Relaxed structures: Ru2Si

Biaxial strain was applied to Ru2Si in the (100) plane. Positive strain is tensile. The atoms and the rest of the lattice relaxed, so that the only stress is the imposed one.

Ru2Si (Pnma), -1% biaxial strain in the (100) plane, relaxed in r2SCAN:
{"group": "Pnma", "cell": {"a": 5.321, "b": 3.967, "c": 7.315}, "sites": [["Ru", "4c", 0.0147, 0.25, 0.7886], ["Ru", "4c", 0.165, 0.25, 0.4348], ["Si", "4c", 0.2042, 0.25, 0.0986]]}

Ru2Si (Pnma), -1% biaxial strain in the (100) plane, relaxed in PBEsol:
{"group": "Pnma", "cell": {"a": 5.289, "b": 3.953, "c": 7.307}, "sites": [["Ru", "4c", 0.0162, 0.25, 0.7875], ["Ru", "4c", 0.1658, 0.25, 0.4355], ["Si", "4c", 0.2018, 0.25, 0.0993]]}

Ru2Si (Pnma), +1% biaxial strain in the (100) plane, relaxed in r2SCAN:
{"group": "Pnma", "cell": {"a": 5.214, "b": 4.047, "c": 7.462}, "sites": [["Ru", "4c", 0.0129, 0.25, 0.7871], ["Ru", "4c", 0.1681, 0.25, 0.434], ["Si", "4c", 0.1972, 0.25, 0.0964]]}

Ru2Si (Pnma), +1% biaxial strain in the (100) plane, relaxed in PBEsol:
{"group": "Pnma", "cell": {"a": 5.189, "b": 4.033, "c": 7.455}, "sites": [["Ru", "4c", 0.0144, 0.25, 0.7864], ["Ru", "4c", 0.1686, 0.25, 0.4349], ["Si", "4c", 0.196, 0.25, 0.0976]]}

Ru2Si (Pnma), +2% biaxial strain in the (100) plane, relaxed in r2SCAN:
{"group": "Pnma", "cell": {"a": 5.169, "b": 4.087, "c": 7.536}, "sites": [["Ru", "4c", 0.0117, 0.25, 0.787], ["Ru", "4c", 0.1691, 0.25, 0.4334], ["Si", "4c", 0.1949, 0.25, 0.0953]]}

Ru2Si (Pnma), +2% biaxial strain in the (100) plane, relaxed in PBEsol:
{"group": "Pnma", "cell": {"a": 5.147, "b": 4.073, "c": 7.528}, "sites": [["Ru", "4c", 0.0133, 0.25, 0.7863], ["Ru", "4c", 0.1695, 0.25, 0.4345], ["Si", "4c", 0.1939, 0.25, 0.0968]]}

Ru2Si (Pnma), +2% biaxial strain in the (100) plane, other dimensions held, relaxed in r2SCAN:
{"group": "Pnma", "cell": {"a": 5.264, "b": 4.087, "c": 7.536}, "sites": [["Ru", "4c", 0.011, 0.25, 0.7879], ["Ru", "4c", 0.1674, 0.25, 0.4339], ["Si", "4c", 0.1984, 0.25, 0.0958]]}

Ru2Si (Pnma), +2% biaxial strain in the (100) plane, other dimensions held, relaxed in PBEsol:
{"group": "Pnma", "cell": {"a": 5.236, "b": 4.073, "c": 7.528}, "sites": [["Ru", "4c", 0.0126, 0.25, 0.787], ["Ru", "4c", 0.1681, 0.25, 0.4349], ["Si", "4c", 0.1968, 0.25, 0.0971]]}
